ZrZn2Sb (I-4m2)

The starting structure is a calculated one from the Alexandria database (agm003184494).

Our DFT code relaxed the cell in r2SCAN, with our DFT code's soft PAW datasets, plane waves to 500 eV, Gaussian smearing of 0.1 eV. A copy was also relaxed with PBEsol (our DFT code).

Computing times, on virtual CPUs of a shared AMD EPYC server
Method | k-points | One run
r2SCAN (our DFT code) | 9×9×9 | 38 s on 1 CPU
PBEsol (our DFT code) | 9×9×9 | 22 s on 1 CPU
OFR2 (VASP) | 9×9×9 | not given
rSCAN (GPAW) | 9×9×9 | not given
HSE06 (our DFT code) | 7×7×7 | 59 s on 2 CPUs
M06-SX (VASP) | 8×8×8 | not given
One run is the wall time to compute the 4-atom cell from scratch, at fixed geometry with those k-points, plus any analysis of its bands, orbitals and charges, which differs between methods. M06-SX (VASP) takes its exact exchange from every second k-point along each axis.

The plasma energy is the unscreened one, from the bands' slopes on the Fermi surface, which was sampled on a fine grid of its own, and not on the k-mesh. It is not the plasmon's energy, which is shifted by transitions between bands. Among metals that have been measured, Drude fits to optical data mostly come within 10% of such values for simple and noble metals. They are up to about 40% lower for transition metals and their compounds, and lower still for strongly correlated ones. The mean over directions is a root mean square. The resistivity is only the part that phonons cause in a perfect, ordered crystal, by the Boltzmann equation with harmonic phonons and no thermal expansion. In tests, half of 74 compounds measured 1.1 to 2 times r2SCAN's value, or 1.2 to 2.1 times PBEsol's, in part from their defects. A quarter measured more, carbides often several times as much, and a few about a third less than was computed. The mean over directions is the inverse of the mean conductivity, and is near a polycrystal's value.

data_ZrZn2Sb
_symmetry_space_group_name_H-M 'I-4m2'
_symmetry_Int_Tables_number 119
_cell_length_a 4.007
_cell_length_b 4.007
_cell_length_c 9.254
_cell_angle_alpha 90
_cell_angle_beta 90
_cell_angle_gamma 90
loop_
_atom_site_label
_atom_site_fract_x
_atom_site_fract_y
_atom_site_fract_z
Zn1 0 0 0.5
Zn2 0.5 0 0.25
Zr1 0 0 0
Sb1 0 0.5 0.25

At 0 K, r2SCAN finds no imaginary vibration in a supercell of 256 atoms.

Property | r2SCAN | PBEsol
Formation energy (eV/atom) | −0.348 | −0.354
Volume per atom (Å³) | 18.57 | 18.10
Resistivity from phonons at 300 K (mean over directions), in μΩ cm | 27.5 | 23.8
Drude plasma energy (mean over directions), in eV | 4.23 | 4.20

It has no band gap in r2SCAN, and the states at the Fermi level are mainly Zr d. It has none in HSE06 or M06-SX either.